Relaxed structures: Ga2NP

In Ga2NP, every Ga atom was replaced by Al or In. Each began in the structure of Ga2NP, and the atoms and the lattice relaxed within its symmetry.

In2NP (Cm), relaxed in PBEsol (VASP) (doubtful: the result may have an error that comes from the set-up or the analysis):
{"group": "Cm", "cell": {"a": 14.071, "b": 3.848, "c": 6.643, "beta": 117.33}, "sites": [["In", "2a", 0.0003, 0, 0.6847], ["In", "2a", 0.0013, 0.5, 0.1447], ["In", "2a", 0.2287, 0.5, 0.029], ["In", "2a", 0.2682, 0, 0.6373], ["N", "2a", 0.1782, 0, 0.8423], ["N", "2a", 0.4473, 0, 0.7815], ["P", "2a", 0.1986, 0.5, 0.3745], ["P", "2a", 0.4275, 0.5, 0.2561]]}

Al2NP (Cm), held on the lattice of Ga2NP, relaxed in PBEsol (VASP) (doubtful: the result may have an error that comes from the set-up or the analysis):
{"group": "Cm", "cell": {"a": 12.907, "b": 3.518, "c": 6.08, "beta": 117.05}, "sites": [["Al", "2a", 0.0008, 0.5, 0.1318], ["Al", "2a", 0.0023, 0, 0.6914], ["Al", "2a", 0.224, 0.5, 0.0184], ["Al", "2a", 0.2714, 0, 0.6521], ["N", "2a", 0.1759, 0, 0.8434], ["N", "2a", 0.4494, 0, 0.783], ["P", "2a", 0.2001, 0.5, 0.3803], ["P", "2a", 0.426, 0.5, 0.2497]]}
